Relaxed structures: HfTa2C3

In HfTa2C3, every Ta atom was replaced by Ti or Zr. Each began in the structure of HfTa2C3, and the atoms and the lattice relaxed within its symmetry.

HfTa2C3 (P-3m1), relaxed in PBE (VASP):
{"group": "P-3m1", "cell": {"a": 3.203, "c": 7.842}, "sites": [["C", "1b", 0, 0, 0.5], ["C", "2d", "1/3", "2/3", 0.1744], ["Hf", "1a", 0, 0, 0], ["Ta", "2d", "1/3", "2/3", 0.6623]]}

HfTa2C3 (P-3m1), relaxed in revTPSS (VASP):
{"group": "P-3m1", "cell": {"a": 3.185, "c": 7.798}, "sites": [["C", "1b", 0, 0, 0.5], ["C", "2d", "1/3", "2/3", 0.1741], ["Hf", "1a", 0, 0, 0], ["Ta", "2d", "1/3", "2/3", 0.6623]]}

HfTa2C3 (P-3m1), relaxed in WC (SIESTA):
{"group": "P-3m1", "cell": {"a": 3.183, "c": 7.797}, "sites": [["C", "1b", 0, 0, 0.5], ["C", "2d", "1/3", "2/3", 0.1747], ["Hf", "1a", 0, 0, 0], ["Ta", "2d", "1/3", "2/3", 0.6624]]}

HfTi2C3 (P-3m1), relaxed in PBE (VASP):
{"group": "P-3m1", "cell": {"a": 3.15, "c": 7.675}, "sites": [["C", "1b", 0, 0, 0.5], ["C", "2d", "1/3", "2/3", 0.1784], ["Hf", "1a", 0, 0, 0], ["Ti", "2d", "1/3", "2/3", 0.6606]]}

HfTi2C3 (P-3m1), relaxed in revTPSS (VASP):
{"group": "P-3m1", "cell": {"a": 3.138, "c": 7.65}, "sites": [["C", "1b", 0, 0, 0.5], ["C", "2d", "1/3", "2/3", 0.178], ["Hf", "1a", 0, 0, 0], ["Ti", "2d", "1/3", "2/3", 0.6609]]}

HfZr2C3 (P-3m1), relaxed in PBE (VASP):
{"group": "P-3m1", "cell": {"a": 3.316, "c": 8.12}, "sites": [["C", "1b", 0, 0, 0.5], ["C", "2d", "1/3", "2/3", 0.1636], ["Hf", "1a", 0, 0, 0], ["Zr", "2d", "1/3", "2/3", 0.6678]]}

HfZr2C3 (P-3m1), held on the lattice of HfTa2C3, relaxed in PBE (VASP):
{"group": "P-3m1", "cell": {"a": 3.203, "c": 7.842}, "sites": [["C", "1b", 0, 0, 0.5], ["C", "2d", "1/3", "2/3", 0.1638], ["Hf", "1a", 0, 0, 0], ["Zr", "2d", "1/3", "2/3", 0.6678]]}
